Computed properties of Li8Te3SeO16 (P2)

This crystal was modelled from Li2TeO4 (P4122) by replacing 25% of the Te by Se in an ordered pattern.

VASP relaxed the cell in PBEsol, with PBE PAW potentials (Li_sv, O, Se, Te), a 520 eV cutoff, Gaussian smearing of 0.02 eV. That geometry also served for G0W0@r2SCAN (VASP). A copy was also relaxed with SCAN (VASP).

Computing times, on virtual CPUs of a shared AMD EPYC server
Method | k-points | One run
PBEsol (VASP) | 3×3×2 | 2.7 min on 1 CPU
SCAN (VASP) | 3×3×2 | 4.9 min on 1 CPU
HSE06 (VASP) | 2×2×1 | 4.1 min on 2 CPUs
DD-PBE0 (VASP) | 2×2×1 | 2.2 min on 4 CPUs
G0W0@r2SCAN (VASP) | 2×2×2 | 5 min on 16 CPUs
One run is the wall time to compute the 28-atom cell from scratch, at fixed geometry with those k-points, plus any analysis of its bands, orbitals and charges, which differs between methods. One run of DD-PBE0 (VASP) leaves out the run for its permittivity.

The G0W0@r2SCAN gap is rough, as its basis and k-mesh aren't fully converged. Spin-orbit coupling is left out of the properties listed below, though the crystal holds Te.

Monoclinic, P2 (No. 3), with a = 6.019 Å, b = 6.004 Å, c = 8.235 Å, β = 90.5°
Li 2e (0.255, 0.744, 0.130), 2e (0.251, 0.257, 0.376), 2e (0.722, 0.502, 0.252), 1c (1/2, 0.291, 0), 1d (1/2, 0.714, 1/2)
O 2e (0.218, 0.975, 0.509), 2e (0.015, 0.225, 0.763), 2e (0.774, 0.016, 0.017), 2e (0.233, 0.470, 0.005), 2e (0.535, 0.235, 0.264), 2e (0.531, 0.764, 0.248), 2e (0.216, 0.545, 0.493), 2e (0.016, 0.769, 0.724)
Se 1b (0, 0.728, 1/2)
Te 2e (0.733, 0.998, 0.256), 1a (0, 0.268, 0)

At 0 K, PBEsol finds no imaginary vibration at the zone centre. Its PBEsol energy of mixing from Li2TeO4 and Li2SeO4 in the P4122 structure is +5 meV/atom.

Property | Method and value
Band gap (eV) | PBEsol gives 2.16, G0W0@r2SCAN gives 4.87, SCAN gives 2.65
Formation energy (eV/atom) | PBEsol gives −1.584, SCAN gives −1.681
Volume per atom (Å³) | PBEsol gives 10.63, SCAN gives 10.49
Mean static permittivity | PBEsol gives 9.6

In PBEsol the gap is nearly direct; the valence edge is mainly O p.